Crystal record: Ca4Rh2Au2CN (I4/mmm)

Ca4Rh2Au2CN was modelled from Sr2RhAuN (P4/mmm) by replacing 50% of the N by C in an ordered pattern, then replacing Sr by Ca.

We optimised the atoms and lattice with plane-wave r2SCAN in our DFT code, keeping the symmetry. For comparison we relaxed it with PBEsol (our DFT code) and the machine-learned potential MACE-MPA-0.

Computing times, on virtual CPUs of a shared AMD EPYC server
Method | k-points | One run
r2SCAN (our DFT code) | 6×6×6 | 56 s on 1 CPU
PBEsol (our DFT code) | 6×6×6 | 34 s on 1 CPU
OFR2 (VASP) | 6×6×6 | not given
r2SCAN+SOC (our DFT code) | 6×6×6 | 2.9 min on 4 CPUs
MACE-MPA-0 | n/a | under 1 s on 1 CPU
PBEsol+DMFT (w2dynamics) | 6×6×6 | not given
One run is the wall time to compute the 10-atom cell from scratch, at fixed geometry with those k-points, plus any analysis of its bands, orbitals and charges, which differs between methods. DMFT's k-points and times are for primitive cells, which can have fewer atoms, and one run covers its bands and all the iterations of its loop.

The formation energy's elemental references include diamond-cubic C. The density of states is a broadened average over interpolated bands, and can be 20% or more from the value at the Fermi level itself.

data_Ca4Rh2Au2CN
_symmetry_space_group_name_H-M 'I4/mmm'
_symmetry_Int_Tables_number 139
_cell_length_a 7.115
_cell_length_b 7.115
_cell_length_c 7.624
_cell_angle_alpha 90
_cell_angle_beta 90
_cell_angle_gamma 90
loop_
_atom_site_label
_atom_site_fract_x
_atom_site_fract_y
_atom_site_fract_z
C1 0 0 0
N1 0 0 0.5
Ca1 0.2553 0.2553 0
Rh1 0 0 0.2407
Au1 0 0.5 0.25

Formation energy (eV/atom): r2SCAN gives −0.681, PBEsol gives −0.588, MACE-MPA-0 gives −0.589
Volume per atom (Å³): r2SCAN gives 19.29, PBEsol gives 18.77, MACE-MPA-0 gives 19.77
Bulk modulus (GPa): r2SCAN gives 84, MACE-MPA-0 gives 76
Density of states at E_F (states/eV per atom): r2SCAN gives 0.26, PBEsol gives 0.27
Shear modulus (GPa): r2SCAN gives 42, MACE-MPA-0 gives 32
Debye temperature from elasticity (K): r2SCAN gives 309, MACE-MPA-0 gives 271
Highest phonon at Γ (cm⁻¹): PBEsol gives 931, MACE-MPA-0 gives 786

It has no band gap in r2SCAN. Dynamical mean-field theory (PBEsol+DMFT in w2dynamics; U = 4.5 eV and J = 0.67 eV on Rh d; a static U of 6 eV on N p) describes the paramagnet at 600 K. Such results depend on U and J, and some true Mott insulators stay metals. The paramagnet is a Fermi liquid. It has a mass enhancement of 1.0 and no large unscreened d moment.

At 0 K, PBEsol finds a vibration that is very soft or unstable.